Orthorhombic Li2MnNiO4 from first principles

The starting structure is Materials Project mp-753347.

VASP relaxed the atoms and the lattice in PBE+U, with PBE PAW potentials (Li_sv, O, Mn_pv, Ni_pv), a 520 eV cutoff, Gaussian smearing of 0.05 eV, U = 3.9 eV on Mn d, U = 6.2 eV on Ni d and 5×5×5 k-points along the computed cell's own vectors. r2SCAN was run once at that geometry, with no U, from the same starting spins. The spins are collinear and spin–orbit coupling is left out, so no moment has an orbital part. An atom's moment is the part within a sphere round it, so the atoms' moments needn't add up to the cell's. In a test, such moments on V to Ni lay typically 0.2 to 0.4 μB from measured ordered moments. In a test, a search of spin orders like the one below ended with antiparallel spins for three in four known antiferromagnets, and with parallel ones for seven in eight ferromagnets.

Computing times, on virtual CPUs of a shared Intel Xeon server
Method | k-points | Work | Runs | Total CPU time
PBE+U (VASP) | 5×5×5 | 1 cell of 16 atoms, relaxed | 16 | 2.4 h
r2SCAN (VASP) | 5×5×5 | 1 cell of 16 atoms, fixed geometry | 1 | 30 min
A total includes any relaxation, mostly from another method's geometry, and further runs for band edges, spin states, other properties or references, whose cells and meshes can differ.

The PBE+U formation energy is against the pure elements, each relaxed by the same method but with no U on Mn or Ni. It includes the fitted corrections of Wang et al. (2021) that the Materials Project uses: −0.687 eV for each O, −1.668 eV for each Mn and −2.541 eV for each Ni. In a test on known compounds, such values lay typically 0.05 eV per atom from measured enthalpies, and over 0.18 in one case of ten. It doesn't show whether the crystal is stable against other compounds.

Property | Method and value
Net spin moment of the 16-atom cell | PBE+U gives 2.00 μB, r2SCAN gives 2.00 μB
Formation energy | PBE+U gives −1.925 eV/atom
Volume | PBE+U gives 8.89 Å³ per atom

In PBE+U the state given has antiparallel spins that don't cancel, and a gap at the computed k-points. Its spins started with sizes of 5 μB on Mn and 3 μB on Ni. The crystal was first relaxed from a start with parallel spins, and two other patterns of signs were then tried at that geometry. The lower lay 24 meV per atom of Mn or Ni below the first state, so it was relaxed in its turn and is the one given. The first had parallel spins, with a net moment of 10.00 μB for this cell. An order that wasn't tried may lie lower. The relaxation kept the symmetry of the atoms and their starting spins. Any distortions of under 0.02 Å were then averaged out.

The crystal is orthorhombic, Imma (No. 74), with a = 5.801 Å, b = 5.908 Å, c = 8.303 Å. These and the sites are of the conventional cell, and the computed one has 16 atoms.

Element | Site | Position | Spin moment in PBE+U (μB) | Spin moment in r2SCAN (μB)
Li | 4a | 0, 0, 0 | 0.00 | 0.00
Li | 4d | 1/4, 1/4, 3/4 | 0.00 | 0.00
O | 8i | 0.2549, 1/4, 0.0185 | −0.08 | −0.08
O | 8h | 0, 0.0257, 0.2487 | −0.10 | −0.07
Mn | 4c | 1/4, 1/4, 1/4 | 3.11 | 2.90
Ni | 4b | 0, 0, 1/2 | −1.74 | −1.61